Monoclinic In4SbTe3S from first principles

This crystal was derived from Sc4SbTe4 (C2/m) by replacing 25% of the Te by S in an ordered pattern, then replacing Sc by In.

Method
Structure relaxed by r2SCAN in our DFT code. Relaxed separately: PBEsol (our DFT code).

Computing times, on virtual CPUs of a shared AMD EPYC server
Method | k-points | One run
r2SCAN (our DFT code) | 9×9×9 | 2.9 min on 4 CPUs
r2SCAN (GPAW) | 9×9×9 | not given
PBEsol (our DFT code) | 9×9×9 | 2.2 min on 2 CPUs
HSE06 (our DFT code) | 9×9×9 | 2.2 min on 16 CPUs
One run is the wall time to compute the 9-atom cell from scratch, at fixed geometry with those k-points, plus any analysis of its bands, orbitals and charges, which differs between methods.

A machine-learned potential finds that this structure, once disturbed, distorts and gains at least 7 meV per atom. The formation energy's elemental references include the S8 molecule. The density of states is a broadened average over interpolated bands, and can be 20% or more from the value at the Fermi level itself.

Structure
Monoclinic, Cm (No. 8), with a = 13.988 Å, b = 4.174 Å, c = 10.326 Å, β = 118.7°
In 2a (0.8157, 0, 0.6883), 2a (0.1860, 0, 0.3066), 2a (0.6220, 0, 0.9337), 2a (0.3862, 0, 0.1112)
Sb 2a (0.0031, 0, 0.0022)
S 2a (0.7998, 0, 0.1845)
Te 2a (0.2009, 0, 0.8019), 2a (0.5912, 0, 0.4032), 2a (0.3951, 0, 0.5684)

Properties
Property | r2SCAN | PBEsol
Formation energy (eV/atom) | −0.364 | −0.244
Volume per atom (Å³) | 29.39 | 28.07
Density of states at E_F (states/eV per atom) | 0.24 | 0.26

It has no band gap in r2SCAN, and the states at the Fermi level are mainly Te p, In s and Sb p. It has none in HSE06 either. The machine-learned potential SevenNet-l3i5 has no result, as it relaxes the crystal to another structure.